Na2Hg2CTe (P-6m2)

This crystal was derived from Na2Hg2CSe (P-6m2; itself made from KHgSb by substitution) by replacing Se by Te.

LDA: plane-wave DFT (VASP), gave the structure
MACE-MPA-0: machine-learned potential, relaxed for itself
r2SCAN: meta-GGA DFT (GPAW), at the LDA geometry
PW91: plane-wave DFT (Quantum ESPRESSO), relaxed for itself

Computing times, on virtual CPUs of a shared server
Method | k-points | One run
LDA (VASP) | 11×11×5 | not given
PW91 (Quantum ESPRESSO) | 11×11×5 | 87 s on 4 CPUs
r2SCAN (GPAW) | 11×11×5 | not given
MACE-MPA-0 | n/a | under 1 s on 1 CPU
One run is the wall time to compute the 6-atom cell from scratch, at fixed geometry with those k-points, plus any analysis of its bands, orbitals and charges, which differs between methods.

A machine-learned potential finds that this structure, once disturbed, distorts and gains at least 363 meV per atom. The density of states is a broadened average over interpolated bands, and can be 20% or more from the value at the Fermi level itself. The formation energy's elemental references include diamond-cubic C.

Method | Formation energy (eV/atom) | Volume per atom (Å³) | Density of states at E_F (states/eV per atom)
LDA | 0.648 | 22.71 | 0.43
MACE-MPA-0 | 0.539 | 24.88 | n/a
r2SCAN | n/a | n/a | 0.31
PW91 | n/a | 27.20 | 0.51

It has no band gap in LDA. LDA in the program Quantum ESPRESSO has no result, as it relaxes the crystal to another structure.

At 0 K, MACE-MPA-0 finds it unstable, with imaginary vibration at the zone centre (down to 125i cm⁻¹). In LDA it is unstable against its elements.

The crystal is hexagonal (P-6m2). Its primitive cell in JSON:
{"lattice_angstrom": [[4.5212, 0.0, 0.0], [-2.2606, 3.9155, 0.0], [0.0, 0.0, 7.6963]], "species": ["C", "Na", "Na", "Te", "Hg", "Hg"], "fractional": [[0.6667, 0.3333, 0.5], [0.0, 0.0, 0.6951], [0.0, 0.0, 0.3049], [0.3333, 0.6667, 0.0], [0.3333, 0.6667, 0.5], [0.6667, 0.3333, 0.0]]}